Relaxed structures: Na2CN2

In Na2CN2, every Na atom was replaced by Li, K or Cs. Each began in the structure of Na2CN2, and the atoms and the lattice relaxed within its symmetry.

Na2CN2 (C2/m), relaxed in r2SCAN0 (VASP):
{"group": "C2/m", "cell": {"a": 4.986, "b": 4.923, "c": 5.436, "beta": 109.19}, "sites": [["C", "2a", 0, 0, 0], ["N", "4i", 0.1601, 0, 0.2262], ["Na", "4i", 0.1769, 0.5, 0.3083]]}

Li2CN2 (R-3m), relaxed in HSE06 (VASP):
{"group": "R-3m", "cell": {"a": 3.527, "c": 14.787}, "sites": [["C", "3a", 0, 0, 0], ["Li", "6c", 0, 0, 0.2189], ["N", "6c", 0, 0, 0.0829]]}

Li2CN2 (R-3m), relaxed in PBEsol (VASP):
{"group": "R-3m", "cell": {"a": 3.507, "c": 14.818}, "sites": [["C", "3a", 0, 0, 0], ["Li", "6c", 0, 0, 0.2191], ["N", "6c", 0, 0, 0.0834]]}

Li2CN2 (R-3m), relaxed in r2SCAN (VASP):
{"group": "R-3m", "cell": {"a": 3.507, "c": 14.795}, "sites": [["C", "3a", 0, 0, 0], ["Li", "6c", 0, 0, 0.2198], ["N", "6c", 0, 0, 0.0832]]}

Li2CN2 (R-3m), relaxed in SCAN+rVV10 (VASP):
{"group": "R-3m", "cell": {"a": 3.476, "c": 14.755}, "sites": [["C", "3a", 0, 0, 0], ["Li", "6c", 0, 0, 0.2191], ["N", "6c", 0, 0, 0.0832]]}

Li2CN2 (R-3m), relaxed in r2SCAN0 (VASP):
{"group": "R-3m", "cell": {"a": 3.499, "c": 14.741}, "sites": [["C", "3a", 0, 0, 0], ["Li", "6c", 0, 0, 0.2189], ["N", "6c", 0, 0, 0.0829]]}

K2CN2 (C2/m), relaxed in PBEsol (VASP):
{"group": "C2/m", "cell": {"a": 5.734, "b": 5.649, "c": 5.751, "beta": 108.54}, "sites": [["C", "2a", 0, 0, 0], ["K", "4i", 0.177, 0.5, 0.2892], ["N", "4i", 0.1611, 0, 0.2047]]}

K2CN2 (C2/m), relaxed in SCAN+rVV10 (VASP):
{"group": "C2/m", "cell": {"a": 5.737, "b": 5.634, "c": 5.693, "beta": 108.11}, "sites": [["C", "2a", 0, 0, 0], ["K", "4i", 0.1757, 0.5, 0.2882], ["N", "4i", 0.1619, 0, 0.2024]]}

K2CN2 (C2/m), relaxed in r2SCAN0 (VASP):
{"group": "C2/m", "cell": {"a": 5.765, "b": 5.678, "c": 5.74, "beta": 108.65}, "sites": [["C", "2a", 0, 0, 0], ["K", "4i", 0.176, 0.5, 0.2881], ["N", "4i", 0.1599, 0, 0.202]]}

Cs2CN2 (C2/m), relaxed in PBEsol (VASP):
{"group": "C2/m", "cell": {"a": 6.326, "b": 6.237, "c": 6.219, "beta": 108.08}, "sites": [["C", "2a", 0, 0, 0], ["Cs", "4i", 0.1809, 0.5, 0.2909], ["N", "4i", 0.1529, 0, 0.1833]]}

Cs2CN2 (C2/m), relaxed in r2SCAN (VASP):
{"group": "C2/m", "cell": {"a": 6.415, "b": 6.315, "c": 6.302, "beta": 108.1}, "sites": [["C", "2a", 0, 0, 0], ["Cs", "4i", 0.1807, 0.5, 0.2909], ["N", "4i", 0.1501, 0, 0.1803]]}

Cs2CN2 (C2/m), relaxed in SCAN+rVV10 (VASP):
{"group": "C2/m", "cell": {"a": 6.337, "b": 6.234, "c": 6.257, "beta": 108.24}, "sites": [["C", "2a", 0, 0, 0], ["Cs", "4i", 0.1819, 0.5, 0.292], ["N", "4i", 0.1545, 0, 0.1792]]}

Cs2CN2 (C2/m), relaxed in r2SCAN0 (VASP):
{"group": "C2/m", "cell": {"a": 6.382, "b": 6.296, "c": 6.283, "beta": 108.32}, "sites": [["C", "2a", 0, 0, 0], ["Cs", "4i", 0.1808, 0.5, 0.2914], ["N", "4i", 0.1499, 0, 0.18]]}
